Relaxed structures: Sr

Films of Sr with (111) faces were cut to different thicknesses. Each has the bulk's composition, and bare surfaces. The in-plane lattice was held at the bulk's, and all atoms relaxed.

The (111) surface of Sr (Im-3m), 5.4 Å film, relaxed in r2SCAN (VASP):
4
Lattice="6.8055 0 0 -3.4027 5.8937 0 0 0 17.0506" pbc="T T F"
Sr 3.403 1.965 6.593
Sr 0 0 8.525
Sr 0 3.929 8.525
Sr 3.403 1.965 10.458

The (111) surface of Sr (Im-3m), 5.4 Å film, relaxed in PBEsol (GPAW):
4
Lattice="6.6108 0 0 -3.3054 5.7251 0 0 0 17.0506" pbc="T T F"
Sr 3.305 1.908 6.61
Sr 0 0 8.525
Sr 0 3.817 8.525
Sr 3.305 1.908 10.441

The (111) surface of Sr (Im-3m), 5.4 Å film, relaxed in WC (SIESTA):
4
Lattice="6.5283 0 0 -3.2641 5.6537 0 0 0 17.0506" pbc="T T F"
Sr 3.264 1.885 6.695
Sr 0 0 8.525
Sr 0 3.769 8.525
Sr 3.264 1.885 10.355

The (111) surface of Sr (Im-3m), 8.1 Å film, relaxed in r2SCAN (VASP):
6
Lattice="6.8055 0 0 -3.4027 5.8937 0 0 0 19.7509" pbc="T T F"
Sr 3.403 1.965 6.511
Sr 0 3.929 7.92
Sr 0 0 9.118
Sr 3.403 1.965 10.633
Sr 0 3.929 11.831
Sr 0 0 13.24

The (111) surface of Sr (Im-3m), 8.1 Å film, relaxed in PBEsol (GPAW):
6
Lattice="6.6108 0 0 -3.3054 5.7251 0 0 0 19.7509" pbc="T T F"
Sr 3.305 1.908 6.538
Sr 0 3.817 7.963
Sr 0 0 9.172
Sr 3.305 1.908 10.579
Sr 0 3.817 11.788
Sr 0 0 13.213

The (111) surface of Sr (Im-3m), 8.1 Å film, relaxed in WC (SIESTA):
6
Lattice="6.5283 0 0 -3.2641 5.6537 0 0 0 19.7509" pbc="T T F"
Sr 3.264 1.885 6.753
Sr 0 3.769 8.026
Sr 0 0 9.177
Sr 3.264 1.885 10.574
Sr 0 3.769 11.725
Sr 0 0 12.998

The (111) surface of Sr (Im-3m), 10.8 Å film, relaxed in r2SCAN (VASP):
8
Lattice="6.8055 0 0 -3.4027 5.8937 0 0 0 22.4513" pbc="T T F"
Sr 3.403 1.965 6.412
Sr 0 3.929 7.979
Sr 0 0 9.028
Sr 3.403 1.965 10.425
Sr 0 3.929 12.026
Sr 0 0 13.423
Sr 3.403 1.965 14.472
Sr 0 3.929 16.04

The (111) surface of Sr (Im-3m), 10.8 Å film, relaxed in PBEsol (GPAW):
8
Lattice="6.6108 0 0 -3.3054 5.7251 0 0 0 22.4513" pbc="T T F"
Sr 3.305 1.908 6.505
Sr 0 3.817 8.067
Sr 0 0 9.081
Sr 3.305 1.908 10.433
Sr 0 3.817 12.019
Sr 0 0 13.37
Sr 3.305 1.908 14.384
Sr 0 3.817 15.946

The (111) surface of Sr (Im-3m), 10.8 Å film, relaxed in WC (SIESTA):
8
Lattice="6.5283 0 0 -3.2641 5.6537 0 0 0 22.4513" pbc="T T F"
Sr 3.264 1.885 6.697
Sr 0 3.769 8.165
Sr 0 0 9.123
Sr 3.264 1.885 10.444
Sr 0 3.769 12.008
Sr 0 0 13.328
Sr 3.264 1.885 14.286
Sr 0 3.769 15.754

The (111) surface of Sr (Im-3m), 13.5 Å film, relaxed in r2SCAN (VASP):
10
Lattice="6.8055 0 0 -3.4027 5.8937 0 0 0 25.1517" pbc="T T F"
Sr 3.403 1.965 6.378
Sr 0 3.929 7.954
Sr 0 0 8.934
Sr 3.403 1.965 10.451
Sr 0 3.929 12.002
Sr 0 0 13.15
Sr 3.403 1.965 14.7
Sr 0 3.929 16.217
Sr 0 0 17.198
Sr 3.403 1.965 18.773

The (111) surface of Sr (Im-3m), 13.5 Å film, relaxed in PBEsol (GPAW):
10
Lattice="6.6108 0 0 -3.3054 5.7251 0 0 0 25.1517" pbc="T T F"
Sr 3.305 1.908 6.511
Sr 0 3.817 8.062
Sr 0 0 9.064
Sr 3.305 1.908 10.502
Sr 0 3.817 11.994
Sr 0 0 13.158
Sr 3.305 1.908 14.649
Sr 0 3.817 16.088
Sr 0 0 17.09
Sr 3.305 1.908 18.641

The (111) surface of Sr (Im-3m), 13.5 Å film, relaxed in WC (SIESTA):
10
Lattice="6.5283 0 0 -3.2641 5.6537 0 0 0 25.1517" pbc="T T F"
Sr 3.264 1.885 6.801
Sr 0 3.769 8.228
Sr 0 0 9.13
Sr 3.264 1.885 10.568
Sr 0 3.769 12.043
Sr 0 0 13.109
Sr 3.264 1.885 14.583
Sr 0 3.769 16.021
Sr 0 0 16.924
Sr 3.264 1.885 18.351
